Relaxed structures: FeI2

Biaxial strain was applied to FeI2 in the (0001) plane. Positive strain is tensile. The atoms and the rest of the lattice relaxed, so that the only stress is the imposed one.

FeI2 (P-3m1), -1.5% biaxial strain in the (0001) plane, spin-polarized, relaxed in rev-vdW-DF2 (VASP):
{"group": "P-3m1", "cell": {"a": 3.9, "c": 6.686}, "sites": [["Fe", "1a", 0, 0, 0], ["I", "2d", "1/3", "2/3", 0.7545]]}

FeI2 (P-3m1), -3% biaxial strain in the (0001) plane, spin-polarized, relaxed in rev-vdW-DF2 (VASP):
{"group": "P-3m1", "cell": {"a": 3.841, "c": 6.746}, "sites": [["Fe", "1a", 0, 0, 0], ["I", "2d", "1/3", "2/3", 0.2467]]}

FeI2 (P-3m1), -4.5% biaxial strain in the (0001) plane, spin-polarized, relaxed in rev-vdW-DF2 (VASP):
{"group": "P-3m1", "cell": {"a": 3.782, "c": 6.808}, "sites": [["Fe", "1a", 0, 0, 0], ["I", "2d", "1/3", "2/3", 0.7522]]}

FeI2 (P-3m1), -4.5% biaxial strain in the (0001) plane, other dimensions held, spin-polarized, relaxed in rev-vdW-DF2 (VASP):
{"group": "P-3m1", "cell": {"a": 3.782, "c": 6.613}, "sites": [["Fe", "1a", 0, 0, 0], ["I", "2d", "1/3", "2/3", 0.747]]}
